Relaxed structures: Ta7Mo

In Ta7Mo, one Ta atom in 28 (next to 8 Ta) was replaced by Nb or Hf. All runs used one cell of 32 atoms, in which the atoms and the lattice relaxed.

Ta7Mo (C2/m), relaxed in PBEsol:
{"group": "C2/m", "cell": {"a": 6.524, "b": 13.125, "c": 3.242, "beta": 90.35}, "sites": [["Mo", "2b", 0, 0.5, 0], ["Ta", "2a", 0, 0, 0], ["Ta", "4g", 0, 0.246, 0], ["Ta", "8j", 0.2428, 0.3777, 0.4993]]}

Ta7Mo (C2/m), relaxed in r2SCAN:
{"group": "C2/m", "cell": {"a": 6.583, "b": 13.177, "c": 3.27, "beta": 90.09}, "sites": [["Mo", "2b", 0, 0.5, 0], ["Ta", "2a", 0, 0, 0], ["Ta", "4g", 0, 0.2453, 0], ["Ta", "8j", 0.2418, 0.3781, 0.4995]]}

Ta7Mo (C2/m), relaxed in HISS:
{"group": "C2/m", "cell": {"a": 6.65, "b": 13.125, "c": 3.256, "beta": 90.08}, "sites": [["Mo", "2b", 0, 0.5, 0], ["Ta", "2a", 0, 0, 0], ["Ta", "4g", 0, 0.2428, 0], ["Ta", "8j", 0.2371, 0.3796, 0.4994]]}

Ta7Mo (C2/m), relaxed in HSE06:
{"group": "C2/m", "cell": {"a": 6.587, "b": 13.154, "c": 3.273, "beta": 90.07}, "sites": [["Mo", "2b", 0, 0.5, 0], ["Ta", "2a", 0, 0, 0], ["Ta", "4g", 0, 0.2445, 0], ["Ta", "8j", 0.2406, 0.3787, 0.5002]]}

Nb substituting for Ta (next to 8 Ta) in Ta7Mo (C2/m), 1 in 28, relaxed in PBEsol:
{"group": "C2/m", "cell": {"a": 9.167, "b": 13.131, "c": 9.22, "beta": 90.32}, "sites": [["Mo", "2b", 0, 0.5, 0], ["Mo", "2c", 0, 0, 0.5], ["Mo", "4i", 0.2496, 0.5, 0.2505], ["Nb", "2a", 0, 0, 0], ["Ta", "2d", 0, 0.5, 0.5], ["Ta", "4g", 0, 0.2476, 0], ["Ta", "4h", 0, 0.2538, 0.5], ["Ta", "4i", 0.2488, 0.5, 0.7486], ["Ta", "8j", 0.0035, 0.1221, 0.7473], ["Ta", "8j", 0.0038, 0.3777, 0.2466], ["Ta", "8j", 0.2461, 0.1225, 0.5036], ["Ta", "8j", 0.2473, 0.378, 0.0032], ["Ta", "8j", 0.2499, 0.246, 0.2497]]}

Nb substituting for Ta (next to 8 Ta) in Ta7Mo (C2/m), 1 in 28, relaxed in r2SCAN:
{"group": "C2/m", "cell": {"a": 9.264, "b": 13.195, "c": 9.281, "beta": 90.33}, "sites": [["Mo", "2b", 0, 0.5, 0], ["Mo", "2c", 0, 0, 0.5], ["Mo", "4i", 0.2495, 0.5, 0.2506], ["Nb", "2a", 0, 0, 0], ["Ta", "2d", 0, 0.5, 0.5], ["Ta", "4g", 0, 0.2471, 0], ["Ta", "4h", 0, 0.2545, 0.5], ["Ta", "4i", 0.2486, 0.5, 0.7485], ["Ta", "8j", 0.004, 0.1217, 0.7468], ["Ta", "8j", 0.0044, 0.3781, 0.246], ["Ta", "8j", 0.2455, 0.1221, 0.5042], ["Ta", "8j", 0.2469, 0.3784, 0.0036], ["Ta", "8j", 0.2499, 0.2452, 0.2497]]}

Nb substituting for Ta (next to 8 Ta) in Ta7Mo (C2/m), 1 in 28, relaxed in HSE06:
{"group": "C2/m", "cell": {"a": 9.29, "b": 13.171, "c": 9.265, "beta": 90.43}, "sites": [["Mo", "2b", 0, 0.5, 0], ["Mo", "2c", 0, 0, 0.5], ["Mo", "4i", 0.2496, 0.5, 0.2505], ["Nb", "2a", 0, 0, 0], ["Ta", "2d", 0, 0.5, 0.5], ["Ta", "4g", 0, 0.2465, 0], ["Ta", "4h", 0, 0.2553, 0.5], ["Ta", "4i", 0.2484, 0.5, 0.7483], ["Ta", "8j", 0.0044, 0.121, 0.7466], ["Ta", "8j", 0.0051, 0.3787, 0.2452], ["Ta", "8j", 0.2448, 0.1215, 0.505], ["Ta", "8j", 0.2469, 0.3791, 0.0042], ["Ta", "8j", 0.2499, 0.2443, 0.2494]]}

Hf substituting for Ta (next to 8 Ta) in Ta7Mo (C2/m), 1 in 28, relaxed in PBEsol:
{"group": "C2/m", "cell": {"a": 9.206, "b": 13.108, "c": 9.25, "beta": 90.54}, "sites": [["Hf", "2a", 0, 0, 0], ["Mo", "2b", 0, 0.5, 0], ["Mo", "2c", 0, 0, 0.5], ["Mo", "4i", 0.2499, 0.5, 0.2501], ["Ta", "2d", 0, 0.5, 0.5], ["Ta", "4g", 0, 0.2448, 0], ["Ta", "4h", 0, 0.2545, 0.5], ["Ta", "4i", 0.2496, 0, 0.2488], ["Ta", "8j", 0.0034, 0.3775, 0.2474], ["Ta", "8j", 0.0046, 0.1233, 0.7423], ["Ta", "8j", 0.2421, 0.3766, 0.0046], ["Ta", "8j", 0.2467, 0.1222, 0.5028], ["Ta", "8j", 0.2498, 0.2459, 0.2505]]}

Hf substituting for Ta (next to 8 Ta) in Ta7Mo (C2/m), 1 in 28, relaxed in r2SCAN:
{"group": "C2/m", "cell": {"a": 9.304, "b": 13.168, "c": 9.316, "beta": 90.51}, "sites": [["Hf", "2a", 0, 0, 0], ["Mo", "2b", 0, 0.5, 0], ["Mo", "2c", 0, 0, 0.5], ["Mo", "4i", 0.25, 0, 0.7501], ["Ta", "2d", 0, 0.5, 0.5], ["Ta", "4g", 0, 0.2442, 0], ["Ta", "4h", 0, 0.2554, 0.5], ["Ta", "4i", 0.2497, 0, 0.2491], ["Ta", "8j", 0.0037, 0.3779, 0.2469], ["Ta", "8j", 0.0052, 0.1228, 0.7413], ["Ta", "8j", 0.2414, 0.3769, 0.005], ["Ta", "8j", 0.2462, 0.122, 0.5034], ["Ta", "8j", 0.2496, 0.2451, 0.2506]]}

Hf substituting for Ta (next to 8 Ta) in Ta7Mo (C2/m), 1 in 28, relaxed in HISS:
{"group": "C2/m", "cell": {"a": 9.353, "b": 13.073, "c": 9.372, "beta": 91.64}, "sites": [["Hf", "2a", 0, 0, 0], ["Mo", "2b", 0, 0.5, 0], ["Mo", "2c", 0, 0, 0.5], ["Mo", "4i", 0.2492, 0.5, 0.2505], ["Ta", "2d", 0, 0.5, 0.5], ["Ta", "4g", 0, 0.2418, 0], ["Ta", "4h", 0, 0.2587, 0.5], ["Ta", "4i", 0.2499, 0.5, 0.7499], ["Ta", "8j", 0.0061, 0.3793, 0.2441], ["Ta", "8j", 0.0089, 0.1208, 0.7384], ["Ta", "8j", 0.2385, 0.3785, 0.0072], ["Ta", "8j", 0.2431, 0.1204, 0.5068], ["Ta", "8j", 0.2482, 0.2412, 0.2507]]}

Hf substituting for Ta (next to 8 Ta) in Ta7Mo (C2/m), 1 in 28, relaxed in HSE06:
{"group": "C2/m", "cell": {"a": 9.334, "b": 13.109, "c": 9.34, "beta": 90.6}, "sites": [["Hf", "2a", 0, 0, 0], ["Mo", "2b", 0, 0.5, 0], ["Mo", "2c", 0, 0, 0.5], ["Mo", "4i", 0.2498, 0.5, 0.2501], ["Ta", "2d", 0, 0.5, 0.5], ["Ta", "4g", 0, 0.2426, 0], ["Ta", "4h", 0, 0.257, 0.5], ["Ta", "4i", 0.25, 0, 0.2495], ["Ta", "8j", 0.0044, 0.3783, 0.2459], ["Ta", "8j", 0.0066, 0.1219, 0.7395], ["Ta", "8j", 0.2396, 0.3773, 0.0058], ["Ta", "8j", 0.2453, 0.1213, 0.5046], ["Ta", "8j", 0.2493, 0.2435, 0.2509]]}
